Relaxed structures: CdZnSSe

One point defect at a time was put into CdZnSSe: Se vacancy; Cd vacancy. The perfect cell has 36 atoms. Its lattice was held, and the atoms relaxed.

A neutral Se vacancy in CdZnSSe (P3m1), 36-atom cell, relaxed in PBEsol (VASP):
{"group": "R3m", "cell": {"a": 12.142, "c": 19.948}, "sites": [["Cd", "3a", 0, 0, 0.1674], ["Cd", "3a", 0, 0, 0.4395], ["Cd", "3a", 0, 0, 0.7751], ["Cd", "18c", 0.0054, 0.3361, 0.771], ["S", "9b", 0.2017, 0.1008, 0.07], ["S", "9b", 0.2207, 0.1104, 0.3915], ["S", "9b", 0.2222, 0.4444, 0.3951], ["Se", "3a", 0, 0, 0.5712], ["Se", "3a", 0, 0, 0.907], ["Se", "18c", 0.0004, 0.3373, 0.2383], ["Zn", "9b", 0.2163, 0.4325, 0.943], ["Zn", "9b", 0.2171, 0.1086, 0.9538], ["Zn", "9b", 0.222, 0.111, 0.6125]]}

A neutral Cd vacancy in CdZnSSe (P3m1), 36-atom cell, relaxed in PBEsol (VASP):
{"group": "R3m", "cell": {"a": 12.142, "c": 19.948}, "sites": [["Cd", "3a", 0, 0, 0.107], ["Cd", "3a", 0, 0, 0.7772], ["Cd", "18c", 0.0099, 0.3396, 0.1074], ["S", "9b", 0.2025, 0.1012, 0.3988], ["S", "9b", 0.2209, 0.4417, 0.7308], ["S", "9b", 0.2221, 0.1111, 0.731], ["Se", "3a", 0, 0, 0.2393], ["Se", "3a", 0, 0, 0.565], ["Se", "3a", 0, 0, 0.9092], ["Se", "18c", 0.0017, 0.3333, 0.241], ["Zn", "9b", 0.2116, 0.1058, 0.6147], ["Zn", "9b", 0.221, 0.4421, 0.6143], ["Zn", "9b", 0.2212, 0.1106, 0.2852]]}
